Crystal record: Fe2RuSn3 (Imma)

This crystal was built from FeSn (P6/mmm) by replacing 33.3% of the Fe by Ru in an ordered pattern.

PBEsol: plane-wave DFT (our DFT code), gave the structure
HSE06: hybrid DFT (our DFT code), at the PBEsol geometry
PET-OMat-S: machine-learned potential, relaxed for itself
r2SCAN: meta-GGA DFT (VASP), at the PBEsol geometry

Computing times, on virtual CPUs of a shared AMD EPYC server
Method | k-points | One run
PBEsol (our DFT code) | 7×7×7 | 1.7 min on 2 CPUs
r2SCAN (VASP) | 7×7×7 | not given
HSE06 (our DFT code) | 7×7×7 | 2 min on 16 CPUs
PET-OMat-S | n/a | under 1 s on 1 CPU
PBEsol+DMFT (w2dynamics) | 8×8×8 | not given
One run is the wall time to compute the 12-atom cell from scratch, at fixed geometry with those k-points, plus any analysis of its bands, orbitals and charges, which differs between methods. DMFT's k-points and times are for primitive cells, which can have fewer atoms, and one run covers its bands and all the iterations of its loop.

HSE06 tends to make a metal's bands too wide and its moments too large, so a GGA is often nearer to measurement. The density of states is a broadened average over interpolated bands, and can be 20% or more from the value at the Fermi level itself. Bulk Fe2RuSn3 was computed with parallel spins. At its relaxed geometry under PBEsol, the lower of two antiparallel starts ends about 35 meV per magnetic atom higher, and no other order was tried.

Property | Method and value
Formation energy (eV/atom) | PBEsol gives −0.079, PET-OMat-S gives −0.019
Spin moment per atom (μB) | PBEsol gives 0.65, HSE06 gives 0.98, r2SCAN gives 0.82
Volume per atom (Å³) | PBEsol gives 17.98, PET-OMat-S gives 18.69
Bulk modulus (GPa) | PET-OMat-S gives 99
Density of states within 0.4 eV of E_F (states/eV per atom) | PBEsol gives 0.76, HSE06 gives 0.38, r2SCAN gives 0.55

It has no band gap in PBEsol, and the states at the Fermi level are mainly Fe d. It has none in HSE06 either. Dynamical mean-field theory (PBEsol+DMFT in w2dynamics; U = 6.6 eV and J = 0.82 eV on Fe d; U = 4.7 eV and J = 0.62 eV on Ru d) describes the paramagnet at 600 K. Such results depend on U and J. The paramagnet is a bad metal, in which d electrons of Fe scatter too strongly to form quasiparticles, so it has no mass enhancement. It has unscreened d moments of up to 2.2 μB.

At 0 K, PBEsol finds no imaginary vibration at the zone centre. Its PBEsol energy of mixing from FeSn and RuSn in the P6/mmm structure is −47 meV/atom.

data_Fe2RuSn3
_symmetry_space_group_name_H-M 'Imma'
_symmetry_Int_Tables_number 74
_cell_length_a 8.773
_cell_length_b 9.176
_cell_length_c 5.361
_cell_angle_alpha 90
_cell_angle_beta 90
_cell_angle_gamma 90
loop_
_atom_site_label
_atom_site_fract_x
_atom_site_fract_y
_atom_site_fract_z
Fe1 0 0.25 0.2102
Ru1 0 0 0.5
Fe2 0 0 0
Sn1 0 0.25 0.7349
Sn2 0.25 0.0876 0.25